Relaxed structures: RuCo5Ni4

The amount of Mn in RuCo5Ni4 was varied, by putting it in place of one Co atom (site 3 of 5) in cells of 20 and 10 atoms. In each cell the atoms and the lattice relaxed.

RuCo5Ni4 (Pm), spin-polarized, relaxed in PBEsol:
{"group": "Pm", "cell": {"a": 4.301, "b": 4.027, "c": 6.568, "beta": 108.94}, "sites": [["Co", "1a", 0.1319, 0, 0.5979], ["Co", "1a", 0.5354, 0, 0.405], ["Co", "1a", 0.9213, 0, 0.1997], ["Co", "1b", 0.0672, 0.5, 0.7963], ["Co", "1b", 0.6683, 0.5, 0.9969], ["Ni", "1a", 0.3348, 0, 0.9948], ["Ni", "1a", 0.733, 0, 0.7989], ["Ni", "1b", 0.4719, 0.5, 0.6067], ["Ni", "1b", 0.8675, 0.5, 0.4032], ["Ru", "1b", 0.2689, 0.5, 0.2007]]}

Mn substituting for Co (site 3 of 5) in RuCo5Ni4 (Pm), 10% Mn, spin-polarized, relaxed in r2SCAN:
20
Lattice="4.3125 4.0801 0.0014 4.3125 -4.0801 0.0014 -2.1582 0 -6.3279" pbc="T T T"
Co 1.374 0.009 -5.08
Co 5.687 -0.009 -5.078
Ru 2.891 -2.04 -5.031
Ru 2.899 2.04 -5.017
Ni 5.041 -2.04 -3.767
Ni 5.053 2.04 -3.768
Co -0.692 -0.006 -3.733
Co 3.62 0.006 -3.732
Co 5.764 -0.052 -2.563
Co 1.451 0.052 -2.565
Ni 2.906 -2.04 -2.515
Ni 2.875 2.04 -2.503
Co 5.036 -2.04 -1.321
Mn 5.038 2.04 -1.323
Ni 3.546 -0.021 -1.247
Ni 7.859 0.021 -1.245
Co 2.922 -2.04 -0.017
Ni 1.414 0.017 -0.033
Ni 5.727 -0.017 -0.032
Co 2.885 2.04 -0.024

Mn substituting for Co (site 3 of 5) in RuCo5Ni4 (Pm), 10% Mn, spin-polarized, relaxed in PBEsol:
20
Lattice="4.3074 4.0362 0.0052 4.3074 -4.0362 0.0052 -2.1613 0 -6.2177" pbc="T T T"
Ru 2.864 -2.018 -4.962
Co 1.384 0.006 -4.973
Co 5.691 -0.006 -4.968
Ru 2.875 2.018 -4.962
Ni 5.012 -2.018 -3.716
Co -0.712 0.001 -3.696
Co 3.596 -0.001 -3.69
Ni 5.019 2.018 -3.699
Co 1.438 0.034 -2.514
Co 5.745 -0.034 -2.508
Ni 2.872 -2.018 -2.45
Ni 2.878 2.018 -2.441
Co 5.03 -2.018 -1.266
Mn 5.028 2.018 -1.251
Ni 3.576 -0.012 -1.243
Ni 7.883 0.012 -1.238
Co 2.899 -2.018 -0.001
Ni 1.452 0.01 -0.027
Ni 5.759 -0.01 -0.021
Co 2.876 2.018 -0.007

Mn substituting for Co (site 3 of 5) in RuCo5Ni4 (Pm), 20% Mn, spin-polarized, relaxed in r2SCAN:
10
Lattice="0 -4.1039 0 -4.3258 0 0.0028 2.1669 0 -6.3527" pbc="T T T"
Co 0.748 -2.052 -6.344
Co 1.4 0 -5.132
Ru -1.411 -2.052 -5.027
Ni 0.747 -2.052 -3.798
Co -0.666 0 -3.746
Co -2.844 0 -2.604
Ni -1.426 -2.052 -2.537
Mn -3.606 -2.052 -1.321
Ni -0.815 0 -1.24
Ni -2.922 0 0

Mn substituting for Co (site 3 of 5) in RuCo5Ni4 (Pm), 20% Mn, spin-polarized, relaxed in PBEsol:
10
Lattice="0 -4.0347 0 -4.3094 0 -0.0029 2.1506 0 -6.2103" pbc="T T T"
Ru -1.439 -2.017 -4.97
Co 1.391 0 -4.972
Ni 0.711 -2.017 -3.71
Co -0.705 0 -3.696
Ni -1.433 -2.017 -2.452
Co -2.867 0 -2.525
Mn -3.586 -2.017 -1.26
Ni -0.743 0 -1.245
Co -1.42 -2.017 -0.003
Ni -2.854 0 -0.023
